Nb10FeSn7 (P-31m)

The starting structure is that of Hf10CuSn7 (P-31m), with Cu replaced by Fe, and Hf replaced by Nb.

VASP relaxed the atoms and the lattice in PBE, with PBE PAW potentials (Fe_pv, Nb_pv, Sn_d), a 520 eV cutoff, Gaussian smearing of 0.1 eV and 4×4×5 k-points along the computed cell's own vectors. The spins are collinear and spin–orbit coupling is left out, so no moment has an orbital part. An atom's moment is the part within a sphere round it, so the atoms' moments needn't add up to the cell's. In a test, such moments on V to Ni lay typically 0.2 to 0.4 μB from measured ordered moments.

Computing times, on virtual CPUs of a shared server
Method | k-points | Work | Runs | Total CPU time
PBE (VASP) | 4×4×5 | 1 cell of 18 atoms, relaxed | 2 | 81 min
A total includes any relaxation, mostly from another method's geometry, and further runs for band edges, spin states, other properties or references, whose cells and meshes can differ.

The PBE formation energy is against the pure elements, each relaxed by the same method, and has no fitted corrections. In a test on known compounds, such values lay typically 0.05 eV per atom from measured enthalpies, and over 0.18 in one case of ten. It doesn't show whether the crystal is stable against other compounds.

Property | Method and value
Net spin moment of the 18-atom cell | PBE gives 2.09 μB
Formation energy | PBE gives −0.110 eV/atom
Volume | PBE gives 19.24 Å³ per atom

In PBE the state given has parallel spins, and no gap or one of under 0.1 eV. Its spins started with sizes of 3 μB on Fe. The crystal was relaxed from a start with parallel spins. No other order was tried, so the true one is left open. The relaxation kept the symmetry of the atoms and their starting spins. Any distortions of under 0.02 Å were then averaged out.

The crystal is trigonal, P-31m (No. 162), with a = 8.424 Å, c = 5.635 Å. These and the sites are of the conventional cell, and the computed one has 18 atoms.

Element | Site | Position | Spin moment in PBE (μB)
Fe | 1b | 0, 0, 1/2 | 2.33
Nb | 2d | 1/3, 2/3, 1/2 | −0.02
Nb | 2c | 1/3, 2/3, 0 | 0.02
Nb | 6k | 0, 0.7251, 0.2670 | −0.06
Sn | 6k | 0, 0.3860, 0.2444 | 0.01
Sn | 1a | 0, 0, 0 | 0.00